Crystal record: FeNiCo4InSb (R-3m)

FeNiCo4InSb was built from Fe2Co4InSb (R-3m; itself made from Co2FeSi by substitution) by making a 2 + 2 superlattice of Fe and Ni (0001) planes (on the ordered crystal's own axes).

The geometry is from PBE (420 eV cutoff) under symmetry constraints. Single-point runs followed with r2SCAN. Values from the machine-learned potential MACE-MPA-0 follow a separate relaxation.

Computing times, on virtual CPUs of a shared Intel Xeon (Granite Rapids) server
Method | k-points | One run
PBE | 8×8×8 | 90 s on 16 CPUs
r2SCAN | 8×8×8 | 3.5 min on 8 CPUs
MACE-MPA-0 | n/a | under 1 s on 1 CPU
One run is the wall time to compute the 16-atom cell from scratch, at fixed geometry with those k-points, plus any analysis of its bands, orbitals and charges, which differs between methods.

The spins were started parallel, and another order may lie lower.

The crystal is trigonal (R-3m). Its primitive cell in POSCAR format:
FeNiCo4InSb
1.0
4.2199 0 0
-2.1099 3.6545 0
2.1099 -1.2182 13.7696
Ni Fe Co In Sb
2 2 8 2 2
Direct
0.6267 0.3733 0.12
0.8733 0.1267 0.38
0.1275 0.8725 0.6176
0.3725 0.6275 0.8824
0.1882 0.8118 0.4354
0.6891 0.3109 0.9326
0.3118 0.6882 0.0646
0.8109 0.1891 0.5674
0.935 0.065 0.1949
0.4367 0.5633 0.6899
0.565 0.435 0.3051
0.0633 0.9367 0.8101
0.9986 0.0014 0.0041
0.5014 0.4986 0.4959
0.25 0.75 0.25
0.75 0.25 0.75

At 0 K, MACE-MPA-0 finds no imaginary vibration in a supercell of 64 atoms. In PBE it is unstable against its elements.

Formation energy (eV/atom): PBE gives 0.079, MACE-MPA-0 gives 0.084
Spin moment per atom (μB): PBE gives 1.02, r2SCAN gives 1.17
Volume per atom (Å³): PBE gives 13.27, MACE-MPA-0 gives 13.04
Bulk modulus (GPa): MACE-MPA-0 gives 176

It has no band gap in PBE, and the states at the Fermi level are mainly Co d and Ni d.